Relaxed structures: MnFe2Si

In MnFe2Si, one Mn atom in 8 was replaced by Ag or Sn. All runs used one cell of 32 atoms, in which the atoms and the lattice relaxed.

Ag substituting for Mn in MnFe2Si (Fm-3m), 1 in 8, spin-polarized, relaxed in PBEsol:
{"group": "Fm-3m", "cell": {"a": 11.095}, "sites": [["Ag", "4a", 0, 0, 0], ["Fe", "32f", 0.1253, 0.1253, 0.3747], ["Fe", "32f", 0.1304, 0.1304, 0.1304], ["Mn", "4b", 0, 0, 0.5], ["Mn", "24d", 0, 0.25, 0.25], ["Si", "8c", 0.25, 0.25, 0.25], ["Si", "24e", 0, 0, 0.2518]]}

Ag substituting for Mn in MnFe2Si (Fm-3m), 1 in 8, spin-polarized, relaxed in r2SCAN (doubtful):
{"group": "Fm-3m", "cell": {"a": 11.21}, "sites": [["Ag", "4a", 0, 0, 0], ["Fe", "32f", 0.1232, 0.1232, 0.3768], ["Fe", "32f", 0.1287, 0.1287, 0.1287], ["Mn", "4b", 0, 0, 0.5], ["Mn", "24d", 0, 0.25, 0.25], ["Si", "8c", 0.25, 0.25, 0.25], ["Si", "24e", 0, 0, 0.2493]]}

Sn substituting for Mn in MnFe2Si (Fm-3m), 1 in 8, spin-polarized, relaxed in PBEsol:
{"group": "Fm-3m", "cell": {"a": 11.124}, "sites": [["Fe", "32f", 0.126, 0.126, 0.374], ["Fe", "32f", 0.1285, 0.1285, 0.1285], ["Mn", "4b", 0, 0, 0.5], ["Mn", "24d", 0, 0.25, 0.25], ["Si", "8c", 0.25, 0.25, 0.25], ["Si", "24e", 0, 0, 0.2572], ["Sn", "4a", 0, 0, 0]]}
